Trigonal InGa4P3Sb2 from first principles

This crystal was derived from InGa4As3Sb2 (R3m; itself made from GaAs by substitution) by replacing As by P.

Method
r2SCAN: meta-GGA DFT (our DFT code), gave the structure
HISS: hybrid DFT (our DFT code), relaxed for itself
PBEsol: plane-wave DFT (our DFT code), relaxed for itself

Computing times, on virtual CPUs of a shared AMD EPYC server
Method | k-points | One run
r2SCAN (our DFT code) | 9×9×9 | 4.4 min on 1 CPU
PBEsol (our DFT code) | 9×9×9 | 2.8 min on 1 CPU
OFR2 (VASP) | 9×9×9 | not given
LAK (VASP) | 9×9×9 | not given
HISS (our DFT code) | 9×9×9 | 98 s on 16 CPUs
HSE06 (our DFT code) | 9×9×9 | 1.8 min on 16 CPUs
One run is the wall time to compute the 10-atom cell from scratch, at fixed geometry with those k-points, plus any analysis of its bands, orbitals and charges, which differs between methods.

Spin-orbit coupling is left out of the properties listed below, though the crystal holds Sb. The formation energy's elemental references include orthorhombic P. The hardness isn't simulated, but is estimated as 0.151 times the shear modulus, by Teter's empirical rule. In tests on known covalent crystals, that was typically within 20% of the measured hardness, and at times 50% off. It leaves out the hardening of real samples by alloying, dopants and other defects. HISS is a doubly range-separated hybrid on PBE, with exact exchange only at middle range.

Structure
The crystal is trigonal, R3m (No. 160, hexagonal axes), with a = 4.116 Å, c = 50.519 Å. Its sites are Ga 3a (0, 0, 0.9989), 3a (0, 0, 0.5938), 3a (0, 0, 0.1999), 3a (0, 0, 0.4044); P 3a (0, 0, 0.5472), 3a (0, 0, 0.1532), 3a (0, 0, 0.7515); In 3a (0, 0, 0.8023); Sb 3a (0, 0, 0.9469), 3a (0, 0, 0.3519).

Stability
At 0 K, r2SCAN finds no imaginary vibration at the zone centre.

Properties
Band gap (eV): r2SCAN gives 0.00, HISS gives 0.46, PBEsol gives 0.00
Formation energy (eV/atom): r2SCAN gives −0.307, PBEsol gives −0.190
Volume per atom (Å³): r2SCAN gives 24.70, HISS gives 24.25, PBEsol gives 24.44
Bulk modulus (GPa): PBEsol gives 64
Vickers hardness estimate (GPa): PBEsol gives 5.4
Harmonic-mean electron mass (m_e): HISS gives 0.113

It has no band gap in r2SCAN.